Relaxed structures: Pb7S3Se4

In Pb7S3Se4, one S atom in 9 (site 1 of 2) was replaced by P, Cl or Br. All runs used one cell of 42 atoms, in which the atoms and the lattice relaxed.

Pb7S3Se4 (C2/m), relaxed in r2SCAN (our DFT code):
{"group": "C2/m", "cell": {"a": 7.456, "b": 4.307, "c": 24.738, "beta": 95.81}, "sites": [["Pb", "2a", 0, 0, 0], ["Pb", "4i", 0.0719, 0.5, 0.7157], ["Pb", "4i", 0.1439, 0, 0.4316], ["Pb", "4i", 0.2122, 0.5, 0.1369], ["S", "2d", 0, 0.5, 0.5], ["S", "4i", 0.1439, 0.5, 0.9314], ["Se", "4i", 0.0702, 0, 0.2107], ["Se", "4i", 0.214, 0, 0.6421]]}

Pb7S3Se4 (C2/m), relaxed in PBEsol (our DFT code):
{"group": "C2/m", "cell": {"a": 7.361, "b": 4.254, "c": 24.443, "beta": 95.81}, "sites": [["Pb", "2a", 0, 0, 0], ["Pb", "4i", 0.072, 0.5, 0.7158], ["Pb", "4i", 0.144, 0, 0.4318], ["Pb", "4i", 0.2121, 0.5, 0.1366], ["S", "2d", 0, 0.5, 0.5], ["S", "4i", 0.1439, 0.5, 0.9316], ["Se", "4i", 0.0701, 0, 0.2106], ["Se", "4i", 0.214, 0, 0.642]]}

Pb7S3Se4 (C2/m), relaxed in LDA (CP2K):
{"group": "C2/m", "cell": {"a": 7.243, "b": 4.188, "c": 24.049, "beta": 95.82}, "sites": [["Pb", "2a", 0, 0, 0], ["Pb", "4i", 0.072, 0.5, 0.7157], ["Pb", "4i", 0.144, 0, 0.4317], ["Pb", "4i", 0.2121, 0.5, 0.1368], ["S", "2d", 0, 0.5, 0.5], ["S", "4i", 0.1439, 0.5, 0.9315], ["Se", "4i", 0.0701, 0, 0.2106], ["Se", "4i", 0.214, 0, 0.642]]}

P substituting for S (site 1 of 2) in Pb7S3Se4 (C2/m), 1 in 9, relaxed in r2SCAN (our DFT code):
{"group": "C2/m", "cell": {"a": 7.44, "b": 12.801, "c": 24.883, "beta": 95.83}, "sites": [["P", "2d", 0, 0.5, 0.5], ["Pb", "2a", 0, 0, 0], ["Pb", "4g", 0, 0.3336, 0], ["Pb", "4i", 0.0732, 0.5, 0.7138], ["Pb", "4i", 0.1524, 0, 0.4336], ["Pb", "4i", 0.2107, 0.5, 0.1376], ["Pb", "8j", 0.0745, 0.1662, 0.7147], ["Pb", "8j", 0.138, 0.3374, 0.4335], ["Pb", "8j", 0.2106, 0.1668, 0.1376], ["S", "4h", 0, 0.1676, 0.5], ["S", "4i", 0.1443, 0.5, 0.9316], ["S", "8j", 0.1435, 0.1668, 0.9315], ["Se", "4i", 0.0692, 0, 0.2105], ["Se", "4i", 0.2164, 0, 0.6431], ["Se", "8j", 0.0705, 0.3329, 0.2104], ["Se", "8j", 0.2136, 0.3344, 0.6427]]}

P substituting for S (site 1 of 2) in Pb7S3Se4 (C2/m), 1 in 9, relaxed in PBEsol (our DFT code):
{"group": "C2/m", "cell": {"a": 7.336, "b": 12.688, "c": 24.55, "beta": 95.58}, "sites": [["P", "2d", 0, 0.5, 0.5], ["Pb", "2a", 0, 0, 0], ["Pb", "4g", 0, 0.3333, 0], ["Pb", "4i", 0.072, 0.5, 0.7138], ["Pb", "4i", 0.1519, 0, 0.4336], ["Pb", "4i", 0.2114, 0.5, 0.1374], ["Pb", "8j", 0.0728, 0.1665, 0.7148], ["Pb", "8j", 0.14, 0.3371, 0.4335], ["Pb", "8j", 0.2118, 0.1667, 0.1374], ["S", "4h", 0, 0.1668, 0.5], ["S", "4i", 0.145, 0.5, 0.9315], ["S", "8j", 0.1437, 0.1669, 0.9317], ["Se", "4i", 0.0694, 0, 0.2104], ["Se", "4i", 0.2158, 0, 0.6427], ["Se", "8j", 0.0696, 0.3335, 0.2103], ["Se", "8j", 0.2143, 0.3336, 0.6427]]}

P substituting for S (site 1 of 2) in Pb7S3Se4 (C2/m), 1 in 9, relaxed in LDA (CP2K):
{"group": "C2/m", "cell": {"a": 7.209, "b": 12.51, "c": 24.142, "beta": 95.56}, "sites": [["P", "2d", 0, 0.5, 0.5], ["Pb", "2a", 0, 0, 0], ["Pb", "4g", 0, 0.3333, 0], ["Pb", "4i", 0.0716, 0.5, 0.7137], ["Pb", "4i", 0.1526, 0, 0.4335], ["Pb", "4i", 0.2119, 0.5, 0.1375], ["Pb", "8j", 0.072, 0.1667, 0.7148], ["Pb", "8j", 0.1402, 0.3374, 0.4335], ["Pb", "8j", 0.2122, 0.1668, 0.1375], ["S", "4h", 0, 0.1665, 0.5], ["S", "4i", 0.1446, 0.5, 0.9316], ["S", "8j", 0.1437, 0.1667, 0.9316], ["Se", "4i", 0.0695, 0, 0.2104], ["Se", "4i", 0.2153, 0, 0.6426], ["Se", "8j", 0.0699, 0.3334, 0.2103], ["Se", "8j", 0.2141, 0.3338, 0.6427]]}

Cl substituting for S (site 1 of 2) in Pb7S3Se4 (C2/m), 1 in 9, relaxed in r2SCAN (our DFT code):
{"group": "C2/m", "cell": {"a": 7.514, "b": 12.924, "c": 24.766, "beta": 96.17}, "sites": [["Cl", "2d", 0, 0.5, 0.5], ["Pb", "2a", 0, 0, 0], ["Pb", "4g", 0, 0.3331, 0], ["Pb", "4i", 0.073, 0.5, 0.7193], ["Pb", "4i", 0.1248, 0, 0.4284], ["Pb", "4i", 0.2121, 0.5, 0.1355], ["Pb", "8j", 0.0724, 0.1668, 0.718], ["Pb", "8j", 0.1518, 0.3245, 0.4282], ["Pb", "8j", 0.2123, 0.1666, 0.1355], ["S", "4h", 0, 0.1668, 0.5], ["S", "4i", 0.1438, 0.5, 0.9314], ["S", "8j", 0.1438, 0.1667, 0.9317], ["Se", "4i", 0.0711, 0, 0.2104], ["Se", "4i", 0.214, 0, 0.6421], ["Se", "8j", 0.0698, 0.3339, 0.2104], ["Se", "8j", 0.2138, 0.3335, 0.642]]}

Cl substituting for S (site 1 of 2) in Pb7S3Se4 (C2/m), 1 in 9, relaxed in PBEsol (our DFT code):
{"group": "C2/m", "cell": {"a": 7.417, "b": 12.766, "c": 24.476, "beta": 96.16}, "sites": [["Cl", "2d", 0, 0.5, 0.5], ["Pb", "2a", 0, 0, 0], ["Pb", "4g", 0, 0.3335, 0], ["Pb", "4i", 0.073, 0.5, 0.719], ["Pb", "4i", 0.126, 0, 0.4286], ["Pb", "4i", 0.2122, 0.5, 0.1354], ["Pb", "8j", 0.0724, 0.1668, 0.7179], ["Pb", "8j", 0.1514, 0.325, 0.4284], ["Pb", "8j", 0.212, 0.1668, 0.1354], ["S", "4h", 0, 0.1667, 0.5], ["S", "4i", 0.1437, 0.5, 0.9317], ["S", "8j", 0.144, 0.1666, 0.9317], ["Se", "4i", 0.0705, 0, 0.2101], ["Se", "4i", 0.2157, 0, 0.6423], ["Se", "8j", 0.0699, 0.3334, 0.2101], ["Se", "8j", 0.213, 0.3342, 0.6423]]}

Cl substituting for S (site 1 of 2) in Pb7S3Se4 (C2/m), 1 in 9, relaxed in HSE06 (our DFT code):
{"group": "C2/m", "cell": {"a": 7.473, "b": 12.916, "c": 24.838, "beta": 95.87}, "sites": [["Cl", "2d", 0, 0.5, 0.5], ["Pb", "2a", 0, 0, 0], ["Pb", "4g", 0, 0.3331, 0], ["Pb", "4i", 0.073, 0.5, 0.7195], ["Pb", "4i", 0.1242, 0, 0.4281], ["Pb", "4i", 0.2119, 0.5, 0.1355], ["Pb", "8j", 0.0726, 0.1667, 0.7181], ["Pb", "8j", 0.1519, 0.3241, 0.428], ["Pb", "8j", 0.212, 0.1666, 0.1355], ["S", "4h", 0, 0.1668, 0.5], ["S", "4i", 0.1438, 0.5, 0.9313], ["S", "8j", 0.1438, 0.1667, 0.9316], ["Se", "4i", 0.0713, 0, 0.2104], ["Se", "4i", 0.214, 0, 0.6423], ["Se", "8j", 0.0697, 0.3339, 0.2104], ["Se", "8j", 0.2141, 0.3334, 0.6422]]}

Cl substituting for S (site 1 of 2) in Pb7S3Se4 (C2/m), 1 in 9, relaxed in LDA (CP2K):
{"group": "C2/m", "cell": {"a": 7.263, "b": 12.471, "c": 24.362, "beta": 96.25}, "sites": [["Cl", "2d", 0, 0.5, 0.5], ["Pb", "2a", 0, 0, 0], ["Pb", "4g", 0, 0.3331, 0], ["Pb", "4i", 0.0728, 0.5, 0.7192], ["Pb", "4i", 0.1268, 0, 0.4287], ["Pb", "4i", 0.2121, 0.5, 0.1357], ["Pb", "8j", 0.0722, 0.1668, 0.7174], ["Pb", "8j", 0.151, 0.3255, 0.4286], ["Pb", "8j", 0.2126, 0.1665, 0.1357], ["S", "4h", 0, 0.167, 0.5], ["S", "4i", 0.1438, 0.5, 0.9315], ["S", "8j", 0.1437, 0.1668, 0.9315], ["Se", "4i", 0.0704, 0, 0.2107], ["Se", "4i", 0.2151, 0, 0.642], ["Se", "8j", 0.0702, 0.3336, 0.2106], ["Se", "8j", 0.2131, 0.3341, 0.6419]]}

Br substituting for S (site 1 of 2) in Pb7S3Se4 (C2/m), 1 in 9, relaxed in r2SCAN (our DFT code):
{"group": "C2/m", "cell": {"a": 7.524, "b": 12.944, "c": 24.81, "beta": 96.17}, "sites": [["Br", "2d", 0, 0.5, 0.5], ["Pb", "2a", 0, 0, 0], ["Pb", "4g", 0, 0.3333, 0], ["Pb", "4i", 0.0731, 0.5, 0.7202], ["Pb", "4i", 0.1187, 0, 0.4269], ["Pb", "4i", 0.2123, 0.5, 0.135], ["Pb", "8j", 0.0725, 0.1668, 0.719], ["Pb", "8j", 0.1544, 0.3216, 0.4268], ["Pb", "8j", 0.2122, 0.1666, 0.135], ["S", "4h", 0, 0.1667, 0.5], ["S", "4i", 0.1438, 0.5, 0.9318], ["S", "8j", 0.1438, 0.1667, 0.9318], ["Se", "4i", 0.0701, 0, 0.2097], ["Se", "4i", 0.2179, 0, 0.6434], ["Se", "8j", 0.0701, 0.3334, 0.2096], ["Se", "8j", 0.2124, 0.3352, 0.6433]]}

Br substituting for S (site 1 of 2) in Pb7S3Se4 (C2/m), 1 in 9, relaxed in PBEsol (our DFT code):
{"group": "C2/m", "cell": {"a": 7.427, "b": 12.784, "c": 24.518, "beta": 96.17}, "sites": [["Br", "2d", 0, 0.5, 0.5], ["Pb", "2a", 0, 0, 0], ["Pb", "4g", 0, 0.3335, 0], ["Pb", "4i", 0.0732, 0.5, 0.7203], ["Pb", "4i", 0.1198, 0, 0.4272], ["Pb", "4i", 0.2121, 0.5, 0.1349], ["Pb", "8j", 0.0725, 0.1668, 0.7187], ["Pb", "8j", 0.1539, 0.3221, 0.427], ["Pb", "8j", 0.212, 0.1667, 0.1349], ["S", "4h", 0, 0.1667, 0.5], ["S", "4i", 0.1438, 0.5, 0.9321], ["S", "8j", 0.144, 0.1666, 0.9319], ["Se", "4i", 0.0693, 0, 0.2094], ["Se", "4i", 0.2198, 0, 0.6436], ["Se", "8j", 0.0702, 0.333, 0.2094], ["Se", "8j", 0.2115, 0.336, 0.6435]]}

Br substituting for S (site 1 of 2) in Pb7S3Se4 (C2/m), 1 in 9, relaxed in HSE06 (our DFT code):
{"group": "C2/m", "cell": {"a": 7.485, "b": 12.933, "c": 24.878, "beta": 95.88}, "sites": [["Br", "2d", 0, 0.5, 0.5], ["Pb", "2a", 0, 0, 0], ["Pb", "4g", 0, 0.3333, 0], ["Pb", "4i", 0.0734, 0.5, 0.7203], ["Pb", "4i", 0.1184, 0, 0.4268], ["Pb", "4i", 0.2118, 0.5, 0.1351], ["Pb", "8j", 0.0729, 0.1667, 0.7189], ["Pb", "8j", 0.1542, 0.3214, 0.4267], ["Pb", "8j", 0.2119, 0.1667, 0.1351], ["S", "4h", 0, 0.1667, 0.5], ["S", "4i", 0.1439, 0.5, 0.9317], ["S", "8j", 0.1438, 0.1667, 0.9317], ["Se", "4i", 0.0703, 0, 0.2097], ["Se", "4i", 0.2176, 0, 0.6434], ["Se", "8j", 0.07, 0.3335, 0.2097], ["Se", "8j", 0.2128, 0.3349, 0.6434]]}

Br substituting for S (site 1 of 2) in Pb7S3Se4 (C2/m), 1 in 9, relaxed in LDA (CP2K):
{"group": "C2/m", "cell": {"a": 7.301, "b": 12.568, "c": 24.196, "beta": 96.18}, "sites": [["Br", "2d", 0, 0.5, 0.5], ["Pb", "2a", 0, 0, 0], ["Pb", "4g", 0, 0.3334, 0], ["Pb", "4i", 0.0733, 0.5, 0.7205], ["Pb", "4i", 0.1203, 0, 0.4271], ["Pb", "4i", 0.2118, 0.5, 0.1351], ["Pb", "8j", 0.0725, 0.1668, 0.7185], ["Pb", "8j", 0.1538, 0.3222, 0.4271], ["Pb", "8j", 0.2121, 0.1666, 0.1351], ["S", "4h", 0, 0.1668, 0.5], ["S", "4i", 0.1439, 0.5, 0.9319], ["S", "8j", 0.144, 0.1667, 0.9319], ["Se", "4i", 0.0694, 0, 0.2096], ["Se", "4i", 0.2192, 0, 0.6436], ["Se", "8j", 0.0702, 0.3331, 0.2095], ["Se", "8j", 0.2118, 0.3358, 0.6434]]}
